Relaxed structures: Ag6SiMoO8

Biaxial strain was applied to Ag6SiMoO8 in the (10-10) plane. Positive strain is tensile. Indices refer to the conventional cell of the ordered crystal (R3). The atoms and the rest of the lattice relaxed, so that the only stress is the imposed one.

Ag6SiMoO8 (R3), +0.75% biaxial strain in the (10-10) plane, relaxed in PBE (VASP):
16
Lattice="-0.0029 -3.4039 5.3272 -4.6917 -3.3845 -2.6488 4.6946 -3.3845 -2.654" pbc="T T T"
O 0.633 -6.227 -3.84
Ag 1.729 -4.436 -3.394
Ag -2.487 -5.56 -2.155
O -0.661 -4.436 -1.571
Ag 3.16 -5.55 -0.986
Si 0.007 -10.123 0.026
O -0.012 -6.773 0.006
Mo -0.012 -5.019 0.008
O 0.003 -1.629 0.02
O 1.682 -4.437 0.243
Ag -3.846 -4.441 0.276
O -3.728 -6.268 1.406
O -1.066 -4.433 1.351
O 3.117 -6.258 2.469
Ag 2.149 -4.461 3.145
Ag -0.667 -5.586 3.203

Ag6SiMoO8 (R3), +1.5% biaxial strain in the (10-10) plane, relaxed in PBE (VASP):
16
Lattice="-0.0079 -3.4412 5.2752 -4.7242 -3.4038 -2.6068 4.732 -3.4038 -2.6208" pbc="T T T"
O 0.656 -6.254 -3.771
Ag 1.766 -4.463 -3.347
Ag -2.517 -5.607 -2.12
O -0.685 -4.464 -1.559
Ag 3.195 -5.587 -0.939
O -0.027 -6.806 0.01
Mo -0.025 -5.051 0.013
O 0.006 -1.628 0.04
Si 0.014 -10.197 0.052
O 1.671 -4.469 0.242
Ag -3.863 -4.474 0.3
O -3.763 -6.335 1.39
O -1.077 -4.459 1.354
O 3.154 -6.315 2.451
Ag 2.164 -4.512 3.103
Ag -0.67 -5.653 3.182

Ag6SiMoO8 (R3), +2.25% biaxial strain in the (10-10) plane, relaxed in PBE (VASP):
16
Lattice="-0.0146 -3.4798 5.2248 -4.7558 -3.4224 -2.5625 4.7703 -3.4223 -2.5886" pbc="T T T"
O 0.681 -6.28 -3.699
Ag 1.805 -4.49 -3.298
Ag -2.548 -5.655 -2.082
O -0.71 -4.492 -1.546
Ag 3.233 -5.624 -0.891
O -0.042 -6.839 0.012
Mo -0.037 -5.083 0.018
Si 0.021 -10.271 0.081
O 0.008 -1.626 0.06
O 1.661 -4.502 0.24
Ag -3.879 -4.507 0.328
O -3.798 -6.401 1.379
O -1.087 -4.487 1.359
O 3.191 -6.37 2.433
Ag 2.177 -4.564 3.064
Ag -0.675 -5.721 3.163

Ag6SiMoO8 (R3), +2.25% biaxial strain in the (10-10) plane, other dimensions held, relaxed in PBE (VASP):
16
Lattice="0 -3.4415 5.3788 -4.763 -3.4415 -2.6894 4.763 -3.4415 -2.6894" pbc="T T T"
O 0.666 -6.33 -3.922
Ag 1.788 -4.529 -3.45
Ag -2.561 -5.661 -2.184
O -0.744 -4.504 -1.553
Ag 3.214 -5.65 -1.036
Si 0.007 -10.259 0.002
O -0.015 -6.838 -0.006
Mo -0.014 -5.085 -0.007
O 0.006 -1.619 0.024
O 1.691 -4.502 0.142
Ag -3.928 -4.526 0.237
O -3.815 -6.364 1.388
O -0.998 -4.496 1.388
O 3.174 -6.35 2.517
Ag 2.174 -4.538 3.197
Ag -0.645 -5.66 3.262
